Relaxed structures: SnCdTe2

In SnCdTe2, every Te atom was replaced by S or Se. Each began in the structure of SnCdTe2, and the atoms and the lattice relaxed within its symmetry.

SnCdTe2 (P4/mmm), relaxed in PBEsol (VASP):
{"group": "P4/mmm", "cell": {"a": 4.337, "c": 6.143}, "sites": [["Cd", "1a", 0, 0, 0], ["Sn", "1d", 0.5, 0.5, 0.5], ["Te", "1b", 0, 0, 0.5], ["Te", "1c", 0.5, 0.5, 0]]}

SnCdTe2 (P4/mmm), relaxed in PBEsol+D3(BJ) (GPAW):
{"group": "P4/mmm", "cell": {"a": 4.265, "c": 6.036}, "sites": [["Cd", "1a", 0, 0, 0], ["Sn", "1d", 0.5, 0.5, 0.5], ["Te", "1b", 0, 0, 0.5], ["Te", "1c", 0.5, 0.5, 0]]}

SnCdS2 (P4/mmm), relaxed in PBEsol (VASP):
{"group": "P4/mmm", "cell": {"a": 3.94, "c": 5.555}, "sites": [["Cd", "1a", 0, 0, 0], ["S", "1b", 0, 0, 0.5], ["S", "1c", 0.5, 0.5, 0], ["Sn", "1d", 0.5, 0.5, 0.5]]}

SnCdSe2 (P4/mmm), relaxed in PBEsol (VASP):
{"group": "P4/mmm", "cell": {"a": 4.091, "c": 5.786}, "sites": [["Cd", "1a", 0, 0, 0], ["Se", "1b", 0, 0, 0.5], ["Se", "1c", 0.5, 0.5, 0], ["Sn", "1d", 0.5, 0.5, 0.5]]}

SnCdSe2 (P4/mmm), relaxed in PBEsol+D3(BJ) (GPAW):
{"group": "P4/mmm", "cell": {"a": 4.033, "c": 5.701}, "sites": [["Cd", "1a", 0, 0, 0], ["Se", "1b", 0, 0, 0.5], ["Se", "1c", 0.5, 0.5, 0], ["Sn", "1d", 0.5, 0.5, 0.5]]}
